Relaxed structures: Ca2RhNiGe2

One point defect at a time was put into Ca2RhNiGe2: Ca vacancy; Ni vacancy. The perfect cell has 24 atoms. Its lattice was held, and the atoms relaxed.

Ca2RhNiGe2 (P-4m2), relaxed in r2SCAN+rVV10:
{"group": "P-4m2", "cell": {"a": 4.146, "c": 6.77}, "sites": [["Ca", "2g", 0, 0.5, 0.3242], ["Ge", "2g", 0, 0.5, 0.8037], ["Ni", "1a", 0, 0, 0], ["Rh", "1b", 0.5, 0.5, 0]]}

A neutral Ca vacancy in Ca2RhNiGe2 (P-4m2), 24-atom cell, relaxed in r2SCAN:
23
Lattice="0 8.3545 0 -8.3545 0 0 4.1773 -4.1773 6.7708" pbc="T T T"
Ni -4.177 0.016 0.03
Rh -6.333 2.089 0.024
Rh -2.021 2.089 0.024
Ni -4.177 4.162 0.03
Rh -6.323 6.266 0.016
Rh -2.032 6.266 0.016
Ge -6.289 0.017 1.301
Ge -2.066 0.017 1.301
Ge -6.289 4.16 1.301
Ge -2.066 4.16 1.301
Ca -4.177 2.089 2.171
Ca -4.177 6.266 2.191
Ca 0 6.266 2.184
Ca -2.03 0.032 4.548
Ca 2.03 0.032 4.548
Ca -2.03 4.145 4.548
Ca 2.03 4.145 4.548
Ge -4.177 -2.089 5.386
Ge -4.177 2.089 5.398
Ge 0 -2.089 5.53
Ge 0 2.089 5.626
Ni -4.177 -4.158 6.738
Ni -4.177 -0.019 6.738

A neutral Ca vacancy in Ca2RhNiGe2 (P-4m2), 24-atom cell, relaxed in PBEsol:
23
Lattice="0 8.0862 0 -8.0862 0 0 4.0431 -4.0431 7.0423" pbc="T T T"
Ni -4.043 0.021 0.045
Rh -6.133 2.022 0.002
Rh -1.953 2.022 0.002
Ni -4.043 4.022 0.045
Rh -6.122 6.065 0.031
Rh -1.964 6.065 0.031
Ge -6.112 0.035 1.389
Ge -1.974 0.035 1.389
Ge -6.112 4.008 1.389
Ge -1.974 4.008 1.389
Ca -4.043 2.022 2.276
Ca -4.043 6.065 2.287
Ca 0 6.065 2.299
Ca -1.973 0.027 4.71
Ca 1.973 0.027 4.71
Ca -1.973 4.016 4.71
Ca 1.973 4.016 4.71
Ge -4.043 -2.022 5.537
Ge -4.043 2.022 5.604
Ge 0 -2.022 5.737
Ge 0 2.022 5.842
Ni -4.043 -0.023 6.995
Ni -4.043 4.067 6.995

A neutral Ca vacancy in Ca2RhNiGe2 (P-4m2), 24-atom cell, relaxed in r2SCAN+rVV10:
23
Lattice="0 8.2929 0 -8.2929 0 0 4.1465 -4.1465 6.7701" pbc="T T T"
Ni -4.146 0.014 0.032
Rh -6.288 2.073 0.022
Rh -2.005 2.073 0.022
Ni -4.146 4.133 0.032
Rh -6.274 6.22 0.017
Rh -2.019 6.22 0.017
Ge -6.247 0.019 1.317
Ge -2.046 0.019 1.317
Ge -6.247 4.127 1.317
Ge -2.046 4.127 1.317
Ca -4.146 2.073 2.18
Ca -4.146 6.22 2.196
Ca 0 6.22 2.197
Ca -2.016 0.032 4.537
Ca 2.016 0.032 4.537
Ca -2.016 4.114 4.537
Ca 2.016 4.114 4.537
Ge -4.146 -2.073 5.362
Ge -4.146 2.073 5.391
Ge 0 -2.073 5.519
Ge 0 2.073 5.606
Ni -4.146 -4.125 6.739
Ni -4.146 -0.022 6.739

A neutral Ni vacancy in Ca2RhNiGe2 (P-4m2), 24-atom cell, relaxed in r2SCAN:
{"group": "I-4m2", "cell": {"a": 8.355, "c": 13.542}, "sites": [["Ca", "8i", 0, 0.2434, 0.1555], ["Ca", "8i", 0, 0.25, 0.6646], ["Ge", "8i", 0, 0.2485, 0.3987], ["Ge", "8i", 0, 0.2546, 0.911], ["Ni", "2b", 0, 0, 0.5], ["Ni", "4f", 0, 0.5, 0.0008], ["Rh", "8g", 0.242, 0.242, 0.5]]}

A neutral Ni vacancy in Ca2RhNiGe2 (P-4m2), 24-atom cell, relaxed in PBEsol:
{"group": "I-4m2", "cell": {"a": 8.086, "c": 14.085}, "sites": [["Ca", "8i", 0, 0.2453, 0.6592], ["Ca", "8i", 0, 0.2547, 0.1643], ["Ge", "8i", 0, 0.2458, 0.4165], ["Ge", "8i", 0, 0.2459, 0.8945], ["Ni", "2a", 0, 0, 0], ["Ni", "4f", 0, 0.5, 0.5047], ["Rh", "8g", 0.2388, 0.2388, 0]]}

A neutral Ni vacancy in Ca2RhNiGe2 (P-4m2), 24-atom cell, relaxed in r2SCAN+rVV10:
{"group": "I-4m2", "cell": {"a": 8.293, "c": 13.54}, "sites": [["Ca", "8i", 0, 0.2439, 0.1563], ["Ca", "8i", 0, 0.2505, 0.6654], ["Ge", "8i", 0, 0.2479, 0.3974], ["Ge", "8i", 0, 0.2529, 0.911], ["Ni", "2b", 0, 0, 0.5], ["Ni", "4f", 0, 0.5, 0.0012], ["Rh", "8g", 0.2416, 0.2416, 0.5]]}
